Relaxed structures: Rh2Pt7

In Rh2Pt7, every Rh atom was replaced by Co, Ru or Ir. Each began in the structure of Rh2Pt7, and the atoms and the lattice relaxed within its symmetry.

Rh2Pt7 (P-31m), relaxed in PBEsol:
{"group": "P-31m", "cell": {"a": 4.766, "c": 6.724}, "sites": [["Pt", "1a", 0, 0, 0], ["Pt", "6k", 0, 0.3346, 0.33], ["Rh", "2c", "1/3", "2/3", 0]]}

Rh2Pt7 (P-31m), relaxed in HSE06:
{"group": "P-31m", "cell": {"a": 4.787, "c": 6.705}, "sites": [["Pt", "1a", 0, 0, 0], ["Pt", "6k", 0, 0.3348, 0.3298], ["Rh", "2c", "1/3", "2/3", 0]]}

Rh2Pt7 (P-31m), relaxed in HISS:
{"group": "P-31m", "cell": {"a": 4.801, "c": 6.615}, "sites": [["Pt", "1a", 0, 0, 0], ["Pt", "6k", 0, 0.3356, 0.3289], ["Rh", "2c", "1/3", "2/3", 0]]}

Co2Pt7 (P-31m), spin-polarized, relaxed in HSE06:
{"group": "P-31m", "cell": {"a": 4.763, "c": 6.753}, "sites": [["Co", "2c", "1/3", "2/3", 0], ["Pt", "1a", 0, 0, 0], ["Pt", "6k", 0, 0.3377, 0.3234]]}

Co2Pt7 (P-31m), spin-polarized, relaxed in HISS (doubtful):
{"group": "P-31m", "cell": {"a": 4.75, "c": 6.765}, "sites": [["Co", "2c", "1/3", "2/3", 0], ["Pt", "1a", 0, 0, 0], ["Pt", "6k", 0, 0.3367, 0.3234]]}

Ru2Pt7 (P-31m), relaxed in HSE06:
{"group": "P-31m", "cell": {"a": 4.776, "c": 6.698}, "sites": [["Pt", "1a", 0, 0, 0], ["Pt", "6k", 0, 0.3361, 0.3265], ["Ru", "2c", "1/3", "2/3", 0]]}

Ru2Pt7 (P-31m), relaxed in HISS:
{"group": "P-31m", "cell": {"a": 4.767, "c": 6.675}, "sites": [["Pt", "1a", 0, 0, 0], ["Pt", "6k", 0, 0.3369, 0.3258], ["Ru", "2c", "1/3", "2/3", 0]]}

Ir2Pt7 (P-31m), relaxed in HSE06:
{"group": "P-31m", "cell": {"a": 4.786, "c": 6.744}, "sites": [["Ir", "2c", "1/3", "2/3", 0], ["Pt", "1a", 0, 0, 0], ["Pt", "6k", 0, 0.3346, 0.3305]]}

Ir2Pt7 (P-31m), relaxed in HISS:
{"group": "P-31m", "cell": {"a": 4.774, "c": 6.712}, "sites": [["Ir", "2c", "1/3", "2/3", 0], ["Pt", "1a", 0, 0, 0], ["Pt", "6k", 0, 0.3345, 0.3303]]}

Co2Pt7 (P-31m), held on the lattice of Rh2Pt7, spin-polarized, relaxed in PBEsol:
{"group": "P-31m", "cell": {"a": 4.767, "c": 6.724}, "sites": [["Co", "2c", "1/3", "2/3", 0], ["Pt", "1a", 0, 0, 0], ["Pt", "6k", 0, 0.3387, 0.3223]]}

Co2Pt7 (P-31m), held on the lattice of Rh2Pt7, spin-polarized, relaxed in HSE06:
{"group": "P-31m", "cell": {"a": 4.786, "c": 6.708}, "sites": [["Co", "2c", "1/3", "2/3", 0], ["Pt", "1a", 0, 0, 0], ["Pt", "6k", 0, 0.3379, 0.3235]]}

Co2Pt7 (P-31m), held on the lattice of Rh2Pt7, spin-polarized, relaxed in HISS:
{"group": "P-31m", "cell": {"a": 4.809, "c": 6.598}, "sites": [["Co", "2c", "1/3", "2/3", 0], ["Pt", "1a", 0, 0, 0], ["Pt", "6k", 0, 0.3371, 0.3239]]}
